Relaxed structures: ScYLu2O6

Hydrostatic pressure was applied to ScYLu2O6. The atoms and the lattice relaxed at each pressure.

ScYLu2O6 (R32), at 3 GPa, relaxed in PBEsol (VASP):
{"group": "R32", "cell": {"a": 5.66, "c": 13.997}, "sites": [["Lu", "6c", 0, 0, 0.2498], ["O", "9d", 0, 0.3745, 0], ["O", "9e", 0, 0.6489, 0.5], ["Sc", "3b", 0, 0, 0.5], ["Y", "3a", 0, 0, 0]]}

ScYLu2O6 (R32), at 6 GPa, relaxed in PBEsol (VASP):
{"group": "R32", "cell": {"a": 5.64, "c": 13.83}, "sites": [["Lu", "6c", 0, 0, 0.2496], ["O", "9d", 0, 0.3748, 0], ["O", "9e", 0, 0.6486, 0.5], ["Sc", "3b", 0, 0, 0.5], ["Y", "3a", 0, 0, 0]]}

ScYLu2O6 (R32), at 12 GPa, relaxed in PBEsol (VASP) (doubtful):
{"group": "R32", "cell": {"a": 5.605, "c": 13.53}, "sites": [["Lu", "6c", 0, 0, 0.2494], ["O", "9d", 0, 0.375, 0], ["O", "9e", 0, 0.6482, 0.5], ["Sc", "3b", 0, 0, 0.5], ["Y", "3a", 0, 0, 0]]}
